Orthorhombic GaB7N8 from first principles

This crystal was built from AlB7N8 (Imm2; itself made from BN by substitution) by replacing Al by Ga.

How was it computed?
We optimised the atoms and lattice with plane-wave r2SCAN+D3(BJ) in VASP, keeping the symmetry. For comparison we relaxed it with rev-vdW-DF2 (VASP).

Computing times, on virtual CPUs of a shared Intel Xeon server
Method | k-points | One run
r2SCAN+D3(BJ) (VASP) | 11×11×11 | 3.1 min on 16 CPUs
rev-vdW-DF2 (VASP) | 11×11×11 | 3 min on 12 CPUs
One run is the wall time to compute the 16-atom cell from scratch, at fixed geometry with those k-points, plus any analysis of its bands, orbitals and charges, which differs between methods.

A machine-learned potential finds that this structure, once disturbed, distorts and gains at least 160 meV per atom.

Where are the atoms?
Orthorhombic, Imm2 (No. 44), with a = 2.578 Å, b = 26.566 Å, c = 4.546 Å
B 4d (0, 0.1250, 0.991), 4d (0, 1/4, 0.002), 4d (0, 0.3748, 0.990), 2a (0, 0, 0.013)
N 4d (0, 0.2500, 0.335), 4d (0, 0.3746, 0.658), 4d (0, 0.1249, 0.658), 2b (0, 1/2, 0.390), 2a (0, 0, 0.302)
Ga 2b (0, 1/2, 0.026)

Ga has 3 N at 1.64 to 1.66 Å; B has 3 N at 1.31 to 1.52 Å.

What does the calculation predict?
Band gap (eV): r2SCAN+D3(BJ) gives 1.56, rev-vdW-DF2 gives 1.08
Formation energy (eV/atom): r2SCAN+D3(BJ) gives −1.001, rev-vdW-DF2 gives −0.942
Volume per atom (Å³): r2SCAN+D3(BJ) gives 9.73, rev-vdW-DF2 gives 9.77
Harmonic-mean electron mass (m_e): r2SCAN+D3(BJ) gives 0.624, rev-vdW-DF2 gives 0.586
Harmonic-mean hole mass (m_e): r2SCAN+D3(BJ) gives 0.79, rev-vdW-DF2 gives 0.81

In r2SCAN+D3(BJ) the gap is indirect; the valence edge is mainly N p; the conduction edge is mainly B p. The tight-binding model GFN1-xTB disagrees on the harmonic-mean hole mass, giving 1.81 m_e.